Relaxed structures: SnSb

A uniaxial stress strained SnSb along [110]. Positive strain is tensile. The atoms and the rest of the lattice relaxed, so that the only stress is the imposed one.

SnSb (P4/mmm), -0.75% uniaxial strain along [110], relaxed in PBE (VASP):
{"group": "Cmmm", "cell": {"a": 4.332, "b": 4.394, "c": 6.23}, "sites": [["Sb", "2d", 0, 0, 0.5], ["Sn", "2a", 0, 0, 0]]}

SnSb (P4/mmm), +0.75% uniaxial strain along [110], relaxed in PBE (VASP):
{"group": "Cmmm", "cell": {"a": 4.337, "b": 4.398, "c": 6.23}, "sites": [["Sb", "2d", 0, 0, 0.5], ["Sn", "2a", 0, 0, 0]]}

SnSb (P4/mmm), +1.5% uniaxial strain along [110], relaxed in PBE (VASP):
{"group": "Cmmm", "cell": {"a": 4.308, "b": 4.43, "c": 6.226}, "sites": [["Sb", "2d", 0, 0, 0.5], ["Sn", "2a", 0, 0, 0]]}

SnSb (P4/mmm), +1.5% uniaxial strain along [110], other dimensions held, relaxed in PBE (VASP):
{"group": "Cmmm", "cell": {"a": 4.365, "b": 4.43, "c": 6.231}, "sites": [["Sb", "2d", 0, 0, 0.5], ["Sn", "2a", 0, 0, 0]]}
